Relaxed structures from a DFT study of Se on O's site in In2O3 (Ia-3); neutral

They can include metastable forms, forms that only their symmetry keeps from distorting, and reference structures, such as a clean host or a free molecule. Many lattices were held, and may come from another functional.

A supercell with the defect (32 In, 47 O and 1 Se atoms), relaxed in r2SCAN:
80
Lattice="0 0 -10.1756 0 10.1756 0 10.1756 0 0" pbc="T T T"
In 5.073 5.092 -10.173
In 7.612 7.304 -10.163
In 0.003 10.169 -10.158
In 7.579 2.188 -10.136
In 2.542 2.9 -10.138
In 10.16 5.158 -10.125
O 3.688 1.348 -9.213
O 6.491 3.753 -9.187
O 1.44 6.443 -9.192
O 8.748 8.834 -9.214
O 4.131 8.731 -8.86
O 6.41 0.955 -8.754
O 9.188 1.433 -8.842
O 0.942 3.682 -8.831
O 6.059 6.504 -8.827
O 1.346 9.168 -8.759
O 3.741 4.121 -8.738
O 8.815 6.08 -8.717
In 5.112 2.557 -7.994
In 0.009 7.615 -7.988
In 2.919 10.143 -7.681
In 7.944 10.169 -7.661
In 2.199 5.11 -7.638
In 7.298 5.073 -7.61
In 0.008 2.526 -7.301
In 5.088 7.621 -7.295
O 1.382 0.951 -6.636
O 4.215 1.379 -6.489
O 8.854 4.096 -6.487
O 3.76 6.052 -6.517
O 9.139 8.666 -6.491
O 6.429 9.181 -6.519
O 6.077 3.647 -6.417
O 0.967 6.52 -6.419
O 8.727 1.304 -6.122
O 1.47 3.772 -6.122
O 6.521 6.42 -6.062
O 3.671 8.824 -6.076
In 2.764 2.292 -5.292
In 10.17 9.996 -5.277
In 7.671 2.871 -5.058
In 0.012 5.066 -5.061
In 5.12 5.102 -5.078
In 2.562 7.264 -5.094
In 7.61 7.954 -5.075
In 5.12 10.145 -5.08
O 6.556 1.334 -4.112
O 3.711 3.771 -4.135
O 8.761 6.452 -4.124
O 1.434 8.786 -4.148
Se 0.829 1.669 -3.833
O 3.815 0.959 -3.691
O 9.127 3.765 -3.652
O 1.35 6.032 -3.653
O 4.12 6.517 -3.739
O 6.067 8.733 -3.734
O 8.83 9.184 -3.691
O 6.415 4.12 -3.643
In 5.101 2.541 -2.888
In 0.005 7.634 -2.895
In 7.319 0.003 -2.552
In 2.883 5.073 -2.543
In 7.934 5.153 -2.547
In 2.252 10.154 -2.527
In 5.086 7.63 -2.201
In 10.045 2.702 -1.873
O 8.787 0.985 -1.355
O 6.41 6.077 -1.411
O 0.986 8.752 -1.355
O 3.753 9.195 -1.429
O 6.05 1.429 -1.346
O 4.098 3.66 -1.347
O 1.336 4.197 -1.335
O 9.189 6.552 -1.33
O 3.657 6.43 -0.974
O 6.516 8.841 -0.98
O 1.412 1.358 -0.863
O 8.638 3.845 -0.837
In 5.089 0.002 -0.019
In 2.543 7.966 -0.012

A supercell with the defect (64 In, 95 O and 1 Se atoms), relaxed in r2SCAN:
160
Lattice="-10.1756 -10.1756 0 -10.1756 0 -10.1756 0 -10.1756 -10.1756" pbc="T T T"
O -11.602 -11.504 -19.4
O -14.304 -13.83 -19.003
O -16.622 -16.232 -18.927
In -13.075 -15.257 -17.8
In -12.414 -10.179 -17.848
In -15.279 -12.707 -17.465
In -10.164 -7.651 -17.488
O -8.797 -9.228 -16.807
O -16.143 -18.975 -16.67
O -16.608 -14.279 -16.695
O -11.221 -11.692 -16.666
O -13.936 -11.146 -16.691
O -14.306 -16.686 -16.603
O -18.879 -16.578 -16.31
O -11.631 -8.871 -16.307
O -13.845 -13.914 -16.238
In -17.588 -18.056 -15.468
In -10.191 -10.354 -15.454
In -12.718 -17.459 -15.262
In -10.179 -15.256 -15.262
In -15.241 -15.232 -15.254
In -17.809 -13.063 -15.265
In -12.76 -12.392 -15.242
In -10.163 -5.11 -15.236
O -13.811 -19.013 -14.296
O -16.631 -16.577 -14.308
O -11.609 -13.928 -14.292
O -8.747 -11.553 -14.321
O -13.822 -8.829 -14.282
Se -9.359 -8.497 -14.008
O -11.139 -16.691 -13.926
O -16.238 -13.827 -13.915
O -14.308 -11.59 -13.915
O -11.533 -11.177 -13.864
O -6.371 -9.216 -13.868
O -13.905 -16.232 -13.832
O -19 -14.307 -13.829
O -8.836 -14.298 -13.834
O -11.234 -6.405 -13.823
In -15.247 -17.811 -13.066
In -10.173 -12.717 -13.064
In -17.465 -15.272 -12.713
In -12.367 -15.263 -12.719
In -13.044 -10.169 -12.723
In -7.931 -10.19 -12.692
In -2.878 -10.172 -12.721
In -12.428 -5.017 -12.721
In -10.172 -17.806 -12.386
In -15.258 -12.722 -12.374
In -5.096 -12.712 -12.377
In -10.307 -7.473 -12.035
O -11.514 -19.372 -11.616
O -8.835 -16.236 -11.611
O -13.916 -14.295 -11.601
O -16.605 -11.154 -11.612
O -6.426 -11.142 -11.592
O -11.143 -13.828 -11.515
O -19.373 -11.605 -11.529
O -9.197 -11.589 -11.519
O -11.571 -9.193 -11.514
O -14.309 -8.748 -11.519
O -4.111 -8.741 -11.52
O -6.074 -6.521 -11.525
O -8.837 -5.972 -11.499
O -11.168 -3.628 -11.507
O -11.604 -16.601 -11.157
O -13.825 -11.52 -11.154
O -16.68 -13.927 -11.147
O -6.53 -13.907 -11.147
O -3.673 -11.503 -11.146
O -8.772 -8.807 -11.022
O -11.71 -6.332 -10.998
In -7.641 -17.465 -10.182
In -15.255 -15.268 -10.176
In -10.18 -15.266 -10.183
In -5.112 -15.247 -10.17
In -12.718 -13.066 -10.171
In -17.8 -12.383 -10.197
In -7.64 -12.372 -10.163
In -15.262 -10.185 -10.194
In -5.09 -10.159 -10.174
In -2.538 -7.967 -10.187
In -12.741 -2.863 -10.165
In -10.178 -10.182 -10.14
In -12.778 -7.989 -10.123
In -7.625 -7.268 -10.129
In -10.187 -5.009 -10.115
O -8.762 -13.914 -9.21
O -11.605 -11.527 -9.19
O -16.681 -8.832 -9.229
O -6.499 -8.822 -9.185
O -13.868 -6.418 -9.19
O -3.654 -6.431 -9.201
O -8.724 -3.731 -9.183
O -9.216 -16.691 -8.859
O -16.216 -11.623 -8.852
O -0.974 -8.747 -8.865
O -14.282 -13.848 -8.829
O -6.063 -11.593 -8.837
O -3.754 -9.194 -8.764
O -11.162 -8.739 -8.806
O -9.221 -6.486 -8.801
O -8.829 -0.989 -8.779
O -11.517 -14.303 -8.74
O -8.832 -11.159 -8.727
O -13.933 -9.224 -8.737
O -6.421 -6.051 -8.734
O -11.54 -4.079 -8.723
In -10.183 -12.726 -7.96
In -15.256 -7.617 -8.007
In -5.073 -7.627 -7.96
In -10.161 -2.547 -8
In -7.983 -15.233 -7.656
In -17.434 -10.211 -7.681
In -12.371 -10.172 -7.617
In -7.289 -10.166 -7.627
In -7.97 -5.09 -7.61
In -2.868 -5.103 -7.616
In -10.181 -7.623 -7.276
In -5.073 -2.56 -7.291
O -13.906 -11.164 -6.515
O -8.829 -9.195 -6.514
O -1.314 -6.084 -6.485
O -11.53 -6.048 -6.514
O -6.418 -4.129 -6.509
O -9.216 -13.833 -6.416
O -11.138 -11.589 -6.429
O -6.056 -8.738 -6.423
O -4.086 -6.526 -6.42
O -9.2 -3.652 -6.431
O -6.522 -11.507 -6.056
O -3.648 -3.755 -6.056
O -6.497 -1.357 -6.075
O -11.598 -8.826 -6.05
O -8.754 -6.426 -6.045
In -12.702 -12.375 -5.093
In -10.17 -10.169 -5.085
In -5.087 -10.164 -5.086
In -7.632 -7.971 -5.084
In -2.509 -7.302 -5.059
In -5.079 -5.099 -5.085
In -7.615 -2.904 -5.09
In -5.058 -0.035 -5.079
O -8.745 -11.523 -4.118
O -6.524 -6.429 -4.117
O -1.41 -3.71 -4.121
O -11.51 -11.132 -3.661
O -6.426 -9.199 -3.659
O -9.196 -8.75 -3.746
O -6.055 -3.662 -3.74
O -4.095 -1.447 -3.737
O -3.777 -6.052 -3.647
In -10.175 -12.713 -2.89
In -5.093 -7.625 -2.883
In -7.969 -10.177 -2.552
In -7.293 -5.088 -2.546
O -3.771 -4.09 -1.41
O -6.063 -6.503 -1.339
O -8.743 -8.835 -0.984
In -10.172 -10.17 -0.016

A supercell with the defect (32 In, 47 O and 1 Se atoms), relaxed in HSE06:
80
Lattice="0 0 -10.1514 0 10.1514 0 10.1514 0 0" pbc="T T T"
In 0.002 0 -10.131
In 7.561 2.188 -10.109
In 2.536 2.9 -10.111
In 5.061 5.087 -10.146
In 10.136 5.15 -10.098
In 7.594 7.292 -10.138
O 3.679 1.351 -9.185
O 6.474 3.749 -9.162
O 1.434 6.434 -9.165
O 8.725 8.819 -9.187
O 9.163 1.434 -8.817
O 0.942 3.68 -8.805
O 6.045 6.496 -8.803
O 4.116 8.72 -8.834
O 6.395 0.961 -8.731
O 3.731 4.116 -8.717
O 8.792 6.073 -8.697
O 1.341 9.15 -8.738
In 5.099 2.558 -7.973
In 0.006 7.603 -7.968
In 2.908 10.127 -7.658
In 7.924 0 -7.64
In 2.192 5.103 -7.617
In 7.277 5.069 -7.591
In 0.007 2.525 -7.279
In 5.074 7.612 -7.274
O 1.374 0.954 -6.616
O 4.196 1.39 -6.468
O 8.83 4.092 -6.471
O 3.748 6.048 -6.499
O 9.116 8.654 -6.472
O 6.413 9.166 -6.499
O 6.063 3.649 -6.401
O 0.965 6.509 -6.403
O 8.704 1.31 -6.108
O 1.463 3.769 -6.106
O 3.662 8.812 -6.061
O 6.502 6.413 -6.047
In 2.754 2.297 -5.272
In 10.139 9.979 -5.259
In 5.107 5.097 -5.064
In 2.554 7.253 -5.081
In 7.589 7.942 -5.06
In 5.105 10.13 -5.065
In 7.65 2.873 -5.045
In 0.01 5.061 -5.049
O 6.539 1.339 -4.098
O 3.704 3.77 -4.121
O 8.738 6.443 -4.11
O 1.425 8.768 -4.137
Se 0.829 1.663 -3.82
O 3.807 0.966 -3.677
O 4.107 6.508 -3.727
O 6.051 8.72 -3.723
O 8.803 9.163 -3.679
O 9.104 3.76 -3.648
O 6.399 4.116 -3.634
O 1.346 6.024 -3.644
In 5.088 2.542 -2.879
In 0.003 7.621 -2.887
In 7.298 0.011 -2.543
In 2.876 5.069 -2.534
In 7.917 5.144 -2.539
In 2.245 10.13 -2.518
In 5.074 7.618 -2.192
In 10.025 2.699 -1.867
O 6.396 6.07 -1.406
O 3.742 9.178 -1.422
O 8.764 0.989 -1.349
O 6.035 1.432 -1.339
O 4.086 3.661 -1.342
O 1.332 4.192 -1.328
O 9.165 6.538 -1.326
O 0.984 8.736 -1.35
O 3.649 6.423 -0.97
O 6.497 8.826 -0.976
O 1.406 1.363 -0.857
O 8.623 3.836 -0.837
In 5.075 0.008 -0.016
In 2.536 7.954 -0.008

A supercell with the defect (32 In, 47 O and 1 Se atoms), relaxed in PBEsol:
80
Lattice="0 0 -10.1698 0 10.1698 0 10.1698 0 0" pbc="T T T"
In 5.069 5.097 -10.165
In 7.606 7.305 -10.155
In 0.002 0 -10.149
In 7.574 2.19 -10.126
In 2.539 2.907 -10.13
In 10.153 5.161 -10.115
O 3.684 1.355 -9.205
O 6.486 3.758 -9.18
O 1.438 6.446 -9.183
O 8.743 8.835 -9.204
O 4.126 8.735 -8.854
O 9.182 1.436 -8.832
O 0.942 3.686 -8.822
O 6.056 6.504 -8.819
O 1.344 9.171 -8.753
O 6.404 0.961 -8.747
O 3.738 4.125 -8.732
O 8.807 6.084 -8.711
In 5.108 2.564 -7.989
In 0.008 7.617 -7.983
In 7.939 -0.001 -7.653
In 2.918 10.144 -7.674
In 2.194 5.112 -7.63
In 7.291 5.075 -7.604
In 0.008 2.529 -7.288
In 5.083 7.624 -7.287
O 1.383 0.954 -6.621
O 4.213 1.382 -6.485
O 8.848 4.098 -6.48
O 3.756 6.056 -6.509
O 9.128 8.665 -6.486
O 6.425 9.181 -6.51
O 6.075 3.652 -6.411
O 0.966 6.519 -6.413
O 8.725 1.309 -6.114
O 1.466 3.773 -6.114
O 6.515 6.423 -6.058
O 3.669 8.826 -6.071
In 2.764 2.293 -5.284
In 10.164 9.99 -5.273
In 7.666 2.878 -5.052
In 0.012 5.067 -5.055
In 5.117 5.105 -5.073
In 2.559 7.265 -5.089
In 7.603 7.956 -5.067
In 5.115 10.145 -5.074
O 6.548 1.34 -4.106
O 3.709 3.777 -4.127
O 8.757 6.453 -4.118
O 1.431 8.789 -4.142
Se 0.815 1.682 -3.84
O 3.804 0.972 -3.693
O 4.116 6.518 -3.735
O 6.063 8.736 -3.728
O 8.823 9.184 -3.688
O 9.125 3.765 -3.648
O 6.413 4.121 -3.641
O 1.349 6.038 -3.649
In 5.097 2.546 -2.886
In 0.003 7.636 -2.892
In 7.311 0.01 -2.548
In 2.883 5.078 -2.54
In 7.931 5.156 -2.542
In 2.24 10.16 -2.526
In 5.08 7.634 -2.195
In 10.039 2.706 -1.864
O 6.406 6.081 -1.407
O 0.982 8.756 -1.351
O 3.746 9.199 -1.429
O 8.781 0.989 -1.349
O 6.047 1.433 -1.344
O 4.094 3.667 -1.344
O 1.336 4.202 -1.329
O 9.182 6.552 -1.327
O 3.655 6.435 -0.973
O 6.508 8.843 -0.978
O 1.409 1.366 -0.868
O 8.629 3.851 -0.833
In 5.082 0.009 -0.019
In 2.54 7.972 -0.012
